Crystal record: InNiSb2 (P-4m2)

InNiSb2 was built from InAuSb2 (P-4m2; itself made from InAlSb2 by substitution) by replacing Au by Ni.

The geometry is from PBEsol (VASP, 450 eV cutoff) under symmetry constraints. Values from the machine-learned potential SevenNet-l3i5 follow a separate relaxation.

Computing times, on virtual CPUs of a shared server
Method | k-points | One run
PBEsol (VASP) | 8×8×6 | not given
rSCAN (GPAW) | 8×8×6 | 3.4 min on 6 CPUs
SevenNet-l3i5 | n/a | under 1 s on 1 CPU
One run is the wall time to compute the 4-atom cell from scratch, at fixed geometry with those k-points, plus any analysis of its bands, orbitals and charges, which differs between methods.

The density of states is a broadened average over interpolated bands, and can be 20% or more from the value at the Fermi level itself. The properties listed below are for a state with no moment on Ni. The Fermi velocity is from interpolated bands, which at times puts it 10 to 20% too low.

The crystal is tetragonal, P-4m2 (No. 115), with a = 4.530 Å, c = 5.335 Å. Its sites are In 1c (1/2, 1/2, 1/2); Sb 2g (0, 1/2, 0.163); Ni 1a (0, 0, 0).

Formation energy (eV/atom): PBEsol gives 0.087, SevenNet-l3i5 gives 0.099
Volume per atom (Å³): PBEsol gives 27.37, SevenNet-l3i5 gives 28.21
Bulk modulus (GPa): PBEsol gives 54
Density of states at E_F (states/eV per atom): PBEsol gives 0.45
Shear modulus (GPa): PBEsol gives 7
Debye temperature from elasticity (K): PBEsol gives 121
Highest phonon at Γ (cm⁻¹): PBEsol gives 276, SevenNet-l3i5 gives 223
Mean Fermi velocity (10⁵ m/s): PBEsol gives 5.2

It has no band gap in PBEsol, and the states at the Fermi level are mainly Ni d and Sb p.

At 0 K, PBEsol finds no imaginary vibration at the zone centre, though SevenNet-l3i5 finds almost no stiffness against one strain. In PBEsol it is unstable against its elements.